Relaxed structures from a DFT study of La on Ti's site in TiO2 (P42/mnm)

They can include metastable forms and reference structures, such as a clean host or a free molecule. Learned potentials proposed many of the starting structures, and made any amorphous part.

A periodic cell (LaO52Ti25, charge +1), relaxed in DD-RSH-CAM:
78
Lattice="9.1927 0 -2.9531 0 4.5963 -8.8593 4.5963 9.1927 0" pbc="T T T"
Ti 6.524 6.927 -10.368
Ti 11.429 11.408 -10.426
O 10.122 8.274 -10.323
O 8.267 9.978 -10.29
O 10.064 12.847 -10.324
O 8.277 6.226 -9.685
O 7.941 7.418 -8.993
Ti 4.561 4.566 -8.864
O 1.623 6.089 -8.852
O 3.28 7.84 -8.853
Ti 9.308 9.302 -8.857
O 7.736 12.409 -8.856
O 12.378 12.463 -8.888
O 5.893 6.021 -8.842
Ti 4.555 9.246 -8.815
O 10.602 10.594 -8.845
O 5.943 10.679 -8.844
Ti 9.35 4.554 -8.569
O 12.928 10.126 -7.482
Ti 11.613 11.554 -7.459
O 5.479 3.71 -7.419
O 3.719 5.471 -7.355
Ti 2.404 6.905 -7.362
O 5.559 8.319 -7.428
O 10.106 8.282 -7.384
O 8.274 9.971 -7.435
O 3.71 10.082 -7.367
O 8.306 5.456 -7.259
Ti 6.821 6.783 -7.257
Ti 6.788 11.587 -7.345
O 0.924 3.687 -7.135
Ti 9.196 9.199 -5.972
O 10.514 10.636 -5.976
O 3.242 3.146 -5.896
O 7.724 3.24 -5.94
Ti 4.561 4.485 -5.941
O 1.485 5.983 -5.879
O 5.998 5.964 -5.885
O 10.579 5.965 -5.909
O 7.767 7.738 -5.91
O 3.24 7.798 -5.883
Ti 4.68 9.206 -5.901
O 6.055 10.573 -5.876
Ti 9.201 4.636 -5.743
O 12.787 10.189 -4.823
Ti 6.798 2.342 -4.575
O 3.71 5.488 -4.451
O 5.516 8.286 -4.477
O 10.072 8.258 -4.462
Ti 2.395 2.18 -4.365
O 5.471 3.701 -4.416
O 10.081 3.654 -4.392
O 8.273 5.452 -4.36
Ti 11.403 6.843 -4.443
Ti 2.335 6.948 -4.438
Ti 6.91 6.893 -4.386
O 8.341 10.053 -4.417
O 0.925 3.674 -4.308
O 6.132 1.254 -2.959
O 7.787 3.053 -2.975
O 3.239 3.201 -2.965
Ti 4.52 4.706 -2.997
O 5.985 6.015 -2.956
O 12.259 7.638 -2.963
O 3.189 7.749 -2.96
O 7.803 7.754 -2.95
Ti 9.176 9.075 -2.95
Ti 4.595 9.166 -2.989
O 1.481 1.395 -2.948
O 10.531 5.932 -2.945
La 8.844 0.387 -2.791
Ti 9.088 4.455 -2.843
O 5.49 8.304 -1.603
O 3.772 0.899 -1.53
Ti 2.364 2.342 -1.465
O 5.49 3.785 -1.479
O 3.683 5.484 -1.49
Ti 6.748 6.974 -1.435

A periodic cell (LaO52Ti25, charge -1), relaxed in DD-RSH-CAM:
78
Lattice="9.1927 0 -2.9531 0 4.5963 -8.8593 4.5963 9.1927 0" pbc="T T T"
Ti 6.964 6.817 -10.328
O 10.087 8.302 -10.305
O 8.28 10.059 -10.328
Ti 11.392 11.439 -10.336
O 10.032 12.875 -10.292
O 8.256 5.537 -10.073
Ti 4.596 4.674 -8.857
O 1.574 6.197 -8.854
O 3.275 7.886 -8.858
Ti 4.629 9.232 -8.907
O 5.941 10.758 -8.864
O 12.325 12.379 -8.856
O 7.67 12.478 -8.859
La 4.814 13.561 -8.86
O 5.955 6.035 -8.836
O 10.626 6.043 -8.848
O 7.778 7.803 -8.833
Ti 9.211 9.134 -8.825
O 10.554 10.576 -8.836
Ti 9.206 4.61 -8.73
O 12.908 10.118 -7.475
O 5.464 3.713 -7.409
O 3.707 5.509 -7.358
Ti 6.893 6.936 -7.369
Ti 2.362 6.966 -7.354
O 10.077 8.301 -7.374
O 5.52 8.356 -7.42
O 3.706 10.126 -7.394
O 8.291 10.081 -7.386
Ti 11.481 11.536 -7.416
O 8.288 5.503 -7.299
Ti 6.979 11.472 -7.323
O 1.02 3.595 -6.927
Ti 4.612 9.255 -5.971
O 3.29 3.153 -5.869
O 7.745 3.209 -5.933
Ti 4.6 4.555 -5.897
Ti 9.144 4.585 -5.859
O 6.012 6.009 -5.917
O 10.578 5.986 -5.93
O 3.219 7.825 -5.889
O 7.786 7.79 -5.912
Ti 9.223 9.211 -5.876
O 6.079 10.548 -5.859
O 10.554 10.609 -5.926
O 12.856 10.13 -4.697
Ti 6.938 2.203 -4.455
Ti 6.856 6.913 -4.466
O 5.498 8.284 -4.538
O 10.074 8.291 -4.461
Ti 2.283 2.291 -4.376
O 5.508 3.714 -4.434
O 10.092 3.704 -4.42
O 3.724 5.498 -4.44
O 8.288 5.45 -4.406
Ti 11.441 6.815 -4.449
Ti 2.334 6.865 -4.428
O 8.326 10.072 -4.397
O 0.898 3.69 -4.32
Ti 4.574 9.175 -3.085
O 7.822 3.109 -2.951
O 3.246 3.219 -2.965
Ti 4.679 4.583 -2.976
O 6.062 5.947 -3.003
O 10.523 5.916 -2.95
O 7.878 7.736 -3.001
O 12.143 7.673 -2.952
O 3.163 7.774 -2.963
Ti 9.18 9.156 -2.953
O 6.063 1.349 -2.946
O 1.455 1.44 -2.947
Ti 9.158 4.567 -2.944
O 5.623 8.189 -1.932
O 3.726 0.915 -1.499
Ti 2.362 2.398 -1.47
O 5.52 3.757 -1.475
O 3.713 5.522 -1.504
Ti 6.962 6.864 -1.521

A periodic cell (LaO52Ti25, net moment 1 μB), relaxed in DD-RSH-CAM:
78
Lattice="9.1927 0 -2.9531 0 4.5963 -8.8593 4.5963 9.1927 0" pbc="T T T"
Ti 11.438 11.376 -10.403
Ti 6.834 6.948 -10.254
O 10.081 8.257 -10.318
O 8.277 10.024 -10.34
O 10.083 12.859 -10.311
O 8.169 5.585 -9.859
Ti 4.646 4.6 -8.854
O 1.675 6.103 -8.864
O 3.283 7.869 -8.863
Ti 4.637 9.216 -8.868
Ti 9.062 9.179 -8.852
O 10.54 10.549 -8.87
O 5.978 10.681 -8.861
O 7.749 12.434 -8.861
O 5.922 6.044 -8.795
O 10.649 6.031 -8.839
O 7.732 7.824 -8.798
O 12.337 12.32 -8.846
Ti 9.131 4.514 -8.734
Ti 11.482 6.961 -7.453
O 12.881 10.092 -7.501
Ti 11.436 11.36 -7.503
O 5.51 3.705 -7.388
O 3.735 5.483 -7.352
Ti 2.356 6.943 -7.366
O 5.517 8.337 -7.404
O 10.078 8.292 -7.374
O 3.71 10.087 -7.396
O 8.281 10.062 -7.382
Ti 6.841 11.605 -7.36
Ti 6.922 6.83 -7.315
O 8.281 5.453 -7.237
O 0.92 3.674 -7.139
Ti 4.683 9.216 -5.968
O 3.24 3.183 -5.892
O 7.763 3.222 -5.912
Ti 4.556 4.569 -5.935
O 6.006 6.004 -5.883
O 10.62 5.99 -5.924
O 3.234 7.809 -5.894
O 7.792 7.765 -5.889
Ti 9.168 9.204 -5.931
O 6.053 10.592 -5.881
O 10.491 10.624 -5.945
Ti 9.361 4.64 -5.845
O 12.801 10.367 -4.931
Ti 11.484 6.892 -4.468
O 5.51 8.313 -4.498
Ti 2.331 2.247 -4.389
Ti 6.722 2.262 -4.429
O 5.522 3.711 -4.436
O 10.11 3.668 -4.411
O 8.289 5.431 -4.402
O 3.728 5.497 -4.433
Ti 6.946 6.802 -4.423
O 10.098 8.276 -4.449
O 8.343 10.07 -4.4
O 0.907 3.673 -4.326
Ti 4.624 9.177 -3.101
La 8.957 0.319 -2.973
O 1.499 1.408 -2.956
O 3.26 3.215 -2.978
Ti 4.578 4.676 -2.983
O 10.54 5.916 -2.964
O 6.023 5.994 -2.971
O 12.258 7.618 -2.958
O 7.841 7.751 -2.969
Ti 9.177 9.087 -2.954
O 6.136 1.286 -2.94
O 7.845 3.025 -2.918
Ti 9.175 4.518 -2.907
O 3.19 7.799 -2.945
O 5.535 8.277 -1.72
O 3.787 0.908 -1.514
Ti 2.453 2.333 -1.474
O 5.519 3.726 -1.479
O 3.723 5.497 -1.511
Ti 6.816 6.979 -1.466

A periodic cell (LaO52Ti25, charge -1), relaxed in DD-RSH-CAM:
78
Lattice="9.1927 0 -2.9531 0 4.5963 -8.8593 4.5963 9.1927 0" pbc="T T T"
Ti 6.827 6.925 -10.291
O 10.076 8.267 -10.308
O 8.269 10.032 -10.338
Ti 11.427 11.391 -10.343
O 10.063 12.874 -10.313
O 8.166 5.6 -9.881
Ti 4.609 4.633 -8.859
O 1.646 6.116 -8.86
O 3.265 7.873 -8.862
Ti 4.631 9.222 -8.868
O 5.967 10.68 -8.862
O 12.334 12.348 -8.865
O 7.725 12.44 -8.866
O 10.626 6.015 -8.849
O 5.911 6.053 -8.812
O 7.726 7.841 -8.809
Ti 9.11 9.206 -8.837
O 10.543 10.57 -8.847
Ti 9.215 4.614 -8.728
O 12.89 10.099 -7.492
O 5.463 3.717 -7.415
O 3.715 5.498 -7.351
Ti 11.455 6.924 -7.385
Ti 2.347 6.974 -7.363
O 5.501 8.338 -7.406
O 10.065 8.291 -7.373
O 3.697 10.085 -7.392
O 8.281 10.075 -7.378
Ti 11.506 11.498 -7.436
Ti 6.851 11.586 -7.357
O 8.291 5.505 -7.274
Ti 6.933 6.876 -7.346
O 0.933 3.659 -7.115
O 7.71 3.241 -5.953
Ti 4.645 9.204 -5.953
O 3.235 3.18 -5.886
Ti 4.566 4.578 -5.936
O 6.003 5.999 -5.9
O 10.57 5.964 -5.924
O 3.21 7.803 -5.883
O 7.777 7.78 -5.895
Ti 9.189 9.234 -5.916
O 6.044 10.58 -5.879
O 10.499 10.636 -5.943
Ti 9.177 4.534 -5.842
O 12.769 10.194 -4.885
Ti 6.81 2.317 -4.49
Ti 11.426 6.823 -4.458
O 5.501 8.285 -4.513
O 10.081 8.28 -4.454
Ti 2.308 2.253 -4.396
O 5.498 3.708 -4.427
O 10.083 3.663 -4.418
O 8.269 5.433 -4.392
O 3.712 5.488 -4.439
Ti 6.896 6.853 -4.444
O 8.325 10.076 -4.403
O 0.881 3.671 -4.338
Ti 4.583 9.178 -3.083
La 8.974 0.228 -2.952
O 6.119 1.311 -2.953
O 1.463 1.41 -2.956
O 3.235 3.213 -2.977
Ti 4.577 4.655 -2.987
O 10.514 5.903 -2.954
O 6.011 5.986 -2.98
O 12.215 7.592 -2.959
O 3.163 7.746 -2.965
O 7.834 7.754 -2.977
Ti 9.193 9.115 -2.955
O 7.848 3.031 -2.949
Ti 9.16 4.557 -2.906
O 5.533 8.252 -1.74
O 3.757 0.914 -1.52
Ti 2.397 2.35 -1.476
O 5.509 3.73 -1.485
O 3.702 5.487 -1.508
Ti 6.825 6.972 -1.485
